Relaxed structures: GaAl

The crystal structure of GaAl was changed from Cmmm to CsCl type or CuPt type. The composition was held, and the atoms and the lattice relaxed within each structure's symmetry.

GaAl (Pm-3m), unstable to distortion according to a learned potential, relaxed in PBEsol (GPAW):
{"group": "Pm-3m", "cell": {"a": 3.262}, "sites": [["Al", "1a", 0, 0, 0], ["Ga", "1b", 0.5, 0.5, 0.5]]}

GaAl (R-3m), relaxed in PBEsol (GPAW):
{"group": "R-3m", "cell": {"a": 2.937, "c": 13.606}, "sites": [["Al", "3a", 0, 0, 0], ["Ga", "3b", 0, 0, 0.5]]}
